Relaxed structures: Rb2Hg3Sn2S8

In Rb2Hg3Sn2S8, every Sn atom was replaced by Ti or Pb. Each began in the structure of Rb2Hg3Sn2S8, and the atoms and the lattice relaxed within its symmetry.

Rb2Hg3Sn2S8 (P-1), relaxed in PBEsol:
{"group": "P-1", "cell": {"a": 6.742, "b": 7.853, "c": 8.974, "alpha": 108.26, "beta": 92.11, "gamma": 109.26}, "sites": [["Hg", "1a", 0, 0, 0], ["Hg", "2i", 0.1642, 0.9257, 0.6225], ["Rb", "2i", 0.3821, 0.5441, 0.7444], ["S", "2i", 0.0119, 0.6969, 0.9815], ["S", "2i", 0.1477, 0.636, 0.4021], ["S", "2i", 0.2367, 0.1347, 0.375], ["S", "2i", 0.4129, 0.1739, 0.8505], ["Sn", "2i", 0.2498, 0.8238, 0.2324]]}

Rb2Hg3Ti2S8 (P-1), relaxed in PBEsol:
{"group": "P-1", "cell": {"a": 6.448, "b": 7.763, "c": 8.814, "alpha": 105.84, "beta": 93.72, "gamma": 109.26}, "sites": [["Hg", "1a", 0, 0, 0], ["Hg", "2i", 0.2176, 0.9324, 0.5927], ["Rb", "2i", 0.3964, 0.5339, 0.7548], ["S", "2i", 0.0288, 0.3083, 0.9928], ["S", "2i", 0.1748, 0.636, 0.3795], ["S", "2i", 0.2135, 0.13, 0.3777], ["S", "2i", 0.4424, 0.1173, 0.8524], ["Ti", "2i", 0.2277, 0.8422, 0.236]]}

Rb2Hg3Pb2S8 (P-1), relaxed in PBEsol:
{"group": "P-1", "cell": {"a": 6.905, "b": 7.873, "c": 8.899, "alpha": 107.35, "beta": 92.75, "gamma": 111.07}, "sites": [["Hg", "1a", 0, 0, 0], ["Hg", "2i", 0.1419, 0.9244, 0.6316], ["Pb", "2i", 0.2551, 0.8165, 0.237], ["Rb", "2i", 0.3745, 0.5495, 0.748], ["S", "2i", 0.0023, 0.3071, 0.0229], ["S", "2i", 0.1401, 0.6299, 0.4245], ["S", "2i", 0.2463, 0.1416, 0.3846], ["S", "2i", 0.4047, 0.1795, 0.8548]]}

Rb2Hg3Pb2S8 (P-1), relaxed in HSE06:
{"group": "P-1", "cell": {"a": 6.869, "b": 8.185, "c": 9.671, "alpha": 110.11, "beta": 91.55, "gamma": 110.5}, "sites": [["Hg", "1a", 0, 0, 0], ["Hg", "2i", 0.1537, 0.9018, 0.6153], ["Pb", "2i", 0.2496, 0.8459, 0.2366], ["Rb", "2i", 0.4023, 0.5292, 0.7533], ["S", "2i", 0.0192, 0.713, 0.9866], ["S", "2i", 0.1291, 0.6435, 0.384], ["S", "2i", 0.2421, 0.1595, 0.3732], ["S", "2i", 0.4006, 0.1515, 0.8308]]}

Rb2Hg3Ti2S8 (P-1), held on the lattice of Rb2Hg3Sn2S8, relaxed in r2SCAN:
{"group": "P-1", "cell": {"a": 6.777, "b": 7.998, "c": 9.239, "alpha": 108.66, "beta": 91.91, "gamma": 109.49}, "sites": [["Hg", "1a", 0, 0, 0], ["Hg", "2i", 0.2136, 0.9444, 0.5891], ["Rb", "2i", 0.3614, 0.5664, 0.7574], ["S", "2i", 0.0085, 0.2868, 0.9773], ["S", "2i", 0.1958, 0.6532, 0.3652], ["S", "2i", 0.2074, 0.1374, 0.3953], ["S", "2i", 0.437, 0.0712, 0.8397], ["Ti", "2i", 0.2398, 0.8612, 0.2428]]}

Rb2Hg3Ti2S8 (P-1), held on the lattice of Rb2Hg3Sn2S8, relaxed in PBEsol:
{"group": "P-1", "cell": {"a": 6.742, "b": 7.853, "c": 8.974, "alpha": 108.26, "beta": 92.11, "gamma": 109.27}, "sites": [["Hg", "1a", 0, 0, 0], ["Hg", "2i", 0.2218, 0.9565, 0.5895], ["Rb", "2i", 0.3435, 0.5661, 0.7493], ["S", "2i", 0.0089, 0.2937, 0.9804], ["S", "2i", 0.2014, 0.1405, 0.3945], ["S", "2i", 0.2112, 0.655, 0.3682], ["S", "2i", 0.4351, 0.063, 0.8468], ["Ti", "2i", 0.2439, 0.8631, 0.2411]]}

Rb2Hg3Ti2S8 (P-1), held on the lattice of Rb2Hg3Sn2S8, relaxed in HSE06:
{"group": "P-1", "cell": {"a": 6.671, "b": 8.248, "c": 9.981, "alpha": 112.1, "beta": 90.57, "gamma": 108.97}, "sites": [["Hg", "1a", 0, 0, 0], ["Hg", "2i", 0.2119, 0.9349, 0.5728], ["Rb", "2i", 0.3345, 0.5488, 0.7693], ["S", "2i", 0.0139, 0.7426, 0.0418], ["S", "2i", 0.209, 0.1474, 0.4226], ["S", "2i", 0.2192, 0.6686, 0.3364], ["S", "2i", 0.4111, 0.0153, 0.8093], ["Ti", "2i", 0.2572, 0.8904, 0.2536]]}
